Relaxed structures: WSnS2Se2

In WSnS2Se2, every Sn atom was replaced by Ti, Zr, Hf or Pb. Each began in the structure of WSnS2Se2, and the atoms and the lattice relaxed within its symmetry.

WSnS2Se2 (P3m1), unstable to distortion according to a learned potential, relaxed in rev-vdW-DF2 (VASP):
{"group": "P3m1", "cell": {"a": 3.549, "c": 12.084}, "sites": [["S", "1b", "1/3", "2/3", 0.2465], ["S", "1c", "2/3", "1/3", 0.7546], ["Se", "1a", 0, 0, 0.001], ["Se", "1a", 0, 0, 0.487], ["Sn", "1b", "1/3", "2/3", 0.6271], ["W", "1c", "2/3", "1/3", 0.1338]]}

WTiS2Se2 (P3m1), unstable to distortion according to a learned potential, relaxed in rev-vdW-DF2 (VASP):
{"group": "P3m1", "cell": {"a": 3.345, "c": 12.152}, "sites": [["S", "1b", "1/3", "2/3", 0.2525], ["S", "1c", "2/3", "1/3", 0.7484], ["Se", "1a", 0, 0, 0.4955], ["Se", "1a", 0, 0, 0.9903], ["Ti", "1b", "1/3", "2/3", 0.6324], ["W", "1c", "2/3", "1/3", 0.1309]]}

WZrS2Se2 (P3m1), unstable to distortion according to a learned potential, relaxed in rev-vdW-DF2 (VASP):
{"group": "P3m1", "cell": {"a": 3.497, "c": 12.134}, "sites": [["S", "1b", "1/3", "2/3", 0.2468], ["S", "1c", "2/3", "1/3", 0.7558], ["Se", "1a", 0, 0, 0.4871], ["Se", "1a", 0, 0, 0.9975], ["W", "1c", "2/3", "1/3", 0.132], ["Zr", "1b", "1/3", "2/3", 0.6308]]}

WHfS2Se2 (P3m1), unstable to distortion according to a learned potential, relaxed in rev-vdW-DF2 (VASP):
{"group": "P3m1", "cell": {"a": 3.487, "c": 12.141}, "sites": [["Hf", "1b", "1/3", "2/3", 0.6302], ["S", "1b", "1/3", "2/3", 0.2473], ["S", "1c", "2/3", "1/3", 0.7532], ["Se", "1a", 0, 0, 0.4894], ["Se", "1a", 0, 0, 0.9976], ["W", "1c", "2/3", "1/3", 0.1323]]}

WTiS2Se2 (P3m1), held on the lattice of WSnS2Se2, relaxed in rev-vdW-DF2 (VASP):
{"group": "P3m1", "cell": {"a": 3.549, "c": 12.084}, "sites": [["S", "1b", "1/3", "2/3", 0.2457], ["S", "1c", "2/3", "1/3", 0.7406], ["Se", "1a", 0, 0, 0.5], ["Se", "1a", 0, 0, 0.9992], ["Ti", "1b", "1/3", "2/3", 0.6319], ["W", "1c", "2/3", "1/3", 0.1326]]}
